Tetragonal Rb2AgHoF6 from first principles

Rb2AgHoF6 was built from Rb2NaHoF6 (I4/m) by replacing Na by Ag, then rearranging the Ag and Ho atoms into a pattern of space group P4/mbm.

Structure relaxed by PBEsol in the program VASP. Also run on that structure: r2SCAN (VASP). Relaxed separately: the machine-learned potential SevenNet-0.

Computing times, on virtual CPUs of a shared Intel Xeon server
Method | k-points | One run
PBEsol (VASP) | 5×5×3 | 18 min on 16 CPUs
r2SCAN (VASP) | 5×5×3 | 44 min on 16 CPUs
mBEEF (VASP) | 5×5×3 | 40 min on 16 CPUs
HSE06 (VASP) | 3×3×2 | 94 min on 16 CPUs
SevenNet-0 | n/a | under 1 s on 1 CPU
One run is the wall time to compute the 20-atom cell from scratch, at fixed geometry with those k-points, plus any analysis of its bands, orbitals and charges, which differs between methods.

PBEsol often misses the gap of magnetic compounds like this one. PBEsol: Without U the 4f levels lie too near the Fermi level. r2SCAN: Without U the 4f levels lie too near the Fermi level. The spins were started parallel, and another order may lie lower.

The crystal is tetragonal (P4/mmm). Its 20-atom cell in POSCAR format:
Rb2AgHoF6
1.0
-6.2742 0 0
0 -6.2742 0
0 0 9.5839
F Ag Ho Rb
12 2 2 4
Direct
0 0 0.2903
0.5 0.5 0.7386
0 0 0.7386
0.5 0.5 0.2903
0.75 0.75 0.0145
0.25 0.25 0.5145
0.75 0.75 0.5145
0.25 0.25 0.0145
0.25 0.75 0.0145
0.75 0.25 0.5145
0.25 0.75 0.5145
0.75 0.25 0.0145
0 0 0.0145
0.5 0.5 0.0145
0.5 0.5 0.5145
0 0 0.5145
0 0.5 0.2083
0.5 0 0.8206
0.5 0 0.2083
0 0.5 0.8206

Property | PBEsol | SevenNet-0 | r2SCAN
Formation energy (eV/atom) | −2.856 | −2.917 | n/a
Spin moment per atom (μB) | 0.38 | n/a | 0.39
Volume per atom (Å³) | 18.86 | 20.21 | n/a
Bulk modulus (GPa) | n/a | 34 | n/a

It has no band gap in PBEsol, and the states at the Fermi level are mainly Ho f.

At 0 K, SevenNet-0 finds it unstable, with imaginary vibration at the zone centre (down to 41i cm⁻¹). In PBEsol another ordering, of space group I4/m, lies 33 meV/atom lower.